Relaxed structures: GaSe

In strained GaSe, one Ga atom in 16 (site 2 of 2) was replaced by Si, Zn or Hg. All runs used one cell of 32 atoms, in which the atoms and the lattice normal to the strained plane relaxed.

GaSe (P-6m2), under +1% of biaxial strain in the (0001) plane, relaxed in PBE+D3(BJ) (GPAW):
{"group": "P-6m2", "cell": {"a": 3.817, "c": 15.785}, "sites": [["Ga", "2g", 0, 0, 0.0777], ["Ga", "2h", "1/3", "2/3", 0.4223], ["Se", "2h", "1/3", "2/3", 0.1515], ["Se", "2i", "2/3", "1/3", 0.3484]]}

Si substituting for Ga (site 2 of 2) in GaSe (P-6m2), under +1% of biaxial strain in the (0001) plane, 1 in 16, spin-polarized, relaxed in PBE+D3(BJ) (GPAW):
{"group": "P3m1", "cell": {"a": 7.634, "c": 15.687}, "sites": [["Ga", "1a", 0, 0, 0.5737], ["Ga", "1c", "2/3", "1/3", 0.0787], ["Ga", "1c", "2/3", "1/3", 0.9224], ["Ga", "3d", 0.0063, 0.5032, 0.5782], ["Ga", "3d", 0.0103, 0.5052, 0.4224], ["Ga", "3d", 0.1668, 0.3336, 0.9221], ["Ga", "3d", 0.1668, 0.3336, 0.0788], ["Se", "1a", 0, 0, 0.153], ["Se", "1a", 0, 0, 0.8479], ["Se", "1b", "1/3", "2/3", 0.3421], ["Se", "1b", "1/3", "2/3", 0.6569], ["Se", "3d", 0.3245, 0.1622, 0.351], ["Se", "3d", 0.331, 0.1655, 0.649], ["Se", "3d", 0.5002, 0.0005, 0.1535], ["Se", "3d", 0.5003, 0.0006, 0.8477], ["Si", "1a", 0, 0, 0.4169]]}

Zn substituting for Ga (site 2 of 2) in GaSe (P-6m2), under +1% of biaxial strain in the (0001) plane, 1 in 16, spin-polarized, relaxed in PBE+D3(BJ) (GPAW):
{"group": "P3m1", "cell": {"a": 7.634, "c": 15.496}, "sites": [["Ga", "1a", 0, 0, 0.5724], ["Ga", "1c", "2/3", "1/3", 0.0803], ["Ga", "1c", "2/3", "1/3", 0.9217], ["Ga", "3d", 0.1668, 0.3336, 0.9215], ["Ga", "3d", 0.1669, 0.3338, 0.0799], ["Ga", "3d", 0.5017, 0.0034, 0.5789], ["Ga", "3d", 0.5029, 0.0058, 0.42], ["Se", "1a", 0, 0, 0.1543], ["Se", "1a", 0, 0, 0.8469], ["Se", "1b", "1/3", "2/3", 0.3502], ["Se", "1b", "1/3", "2/3", 0.6514], ["Se", "3d", 0.0001, 0.5001, 0.1548], ["Se", "3d", 0.3314, 0.1657, 0.6534], ["Se", "3d", 0.3344, 0.1672, 0.3474], ["Se", "3d", 0.5001, 0.0003, 0.8465], ["Zn", "1a", 0, 0, 0.4157]]}

Hg substituting for Ga (site 2 of 2) in GaSe (P-6m2), under +1% of biaxial strain in the (0001) plane, 1 in 16, relaxed in PBE+D3(BJ) (GPAW):
{"group": "P3m1", "cell": {"a": 7.634, "c": 15.606}, "sites": [["Ga", "1a", 0, 0, 0.5928], ["Ga", "1c", "2/3", "1/3", 0.0797], ["Ga", "1c", "2/3", "1/3", 0.9221], ["Ga", "3d", 0.1668, 0.3336, 0.0795], ["Ga", "3d", 0.167, 0.334, 0.9222], ["Ga", "3d", 0.5023, 0.0046, 0.5747], ["Ga", "3d", 0.5059, 0.0118, 0.4157], ["Hg", "1a", 0, 0, 0.4339], ["Se", "1a", 0, 0, 0.1534], ["Se", "1a", 0, 0, 0.8482], ["Se", "1b", "1/3", "2/3", 0.3512], ["Se", "1b", "1/3", "2/3", 0.6463], ["Se", "3d", 0.0001, 0.5001, 0.1537], ["Se", "3d", 0.0002, 0.5001, 0.8475], ["Se", "3d", 0.3405, 0.1702, 0.3409], ["Se", "3d", 0.3428, 0.1714, 0.6566]]}
